Relaxed structures: Rh2AgGe

The Ag and Ge atoms of Rh2AgGe were arranged in different patterns on the sites that they share. All patterns used one cell of 16 atoms with 8 of these sites, and the atoms and the lattice relaxed.

Rh2AgGe (Fm-3m), relaxed in BLYP (VASP):
{"group": "Fm-3m", "cell": {"a": 6.337}, "sites": [["Ag", "4a", 0, 0, 0], ["Ge", "4b", 0, 0, 0.5], ["Rh", "8c", 0.25, 0.25, 0.25]]}

Rh2AgGe (P4/mmm), P4/mmm order with 67% unlike pairs, relaxed in r2SCAN (our DFT code):
{"group": "P4/mmm", "cell": {"a": 4.407, "c": 3.007}, "sites": [["Ag", "1a", 0, 0, 0], ["Ge", "1c", 0.5, 0.5, 0], ["Rh", "2e", 0, 0.5, 0.5]]}

Rh2AgGe (P4/mmm), P4/mmm order with 67% unlike pairs, relaxed in PBEsol (our DFT code):
{"group": "P4/mmm", "cell": {"a": 4.383, "c": 2.989}, "sites": [["Ag", "1a", 0, 0, 0], ["Ge", "1c", 0.5, 0.5, 0], ["Rh", "2e", 0, 0.5, 0.5]]}

Rh2AgGe (Pm-3m), relaxed in PBEsol (our DFT code):
{"group": "Pm-3m", "cell": {"a": 6.124}, "sites": [["Ag", "1a", 0, 0, 0], ["Ag", "3d", 0, 0, 0.5], ["Ge", "1b", 0.5, 0.5, 0.5], ["Ge", "3c", 0, 0.5, 0.5], ["Rh", "8g", 0.2665, 0.2665, 0.2665]]}

Rh2AgGe (Pm-3m), relaxed in BLYP (VASP):
{"group": "Pm-3m", "cell": {"a": 6.361}, "sites": [["Ag", "1a", 0, 0, 0], ["Ag", "3d", 0, 0, 0.5], ["Ge", "1b", 0.5, 0.5, 0.5], ["Ge", "3c", 0, 0.5, 0.5], ["Rh", "8g", 0.2691, 0.2691, 0.2691]]}

Rh2AgGe (P4/mmm), P4/mmm order with 33% unlike pairs, relaxed in r2SCAN (our DFT code):
{"group": "P4/mmm", "cell": {"a": 2.966, "c": 6.68}, "sites": [["Ag", "1a", 0, 0, 0], ["Ge", "1b", 0, 0, 0.5], ["Rh", "2h", 0.5, 0.5, 0.2897]]}

Rh2AgGe (P4/mmm), P4/mmm order with 33% unlike pairs, relaxed in PBEsol (our DFT code):
{"group": "P4/mmm", "cell": {"a": 2.951, "c": 6.618}, "sites": [["Ag", "1a", 0, 0, 0], ["Ge", "1b", 0, 0, 0.5], ["Rh", "2h", 0.5, 0.5, 0.2872]]}
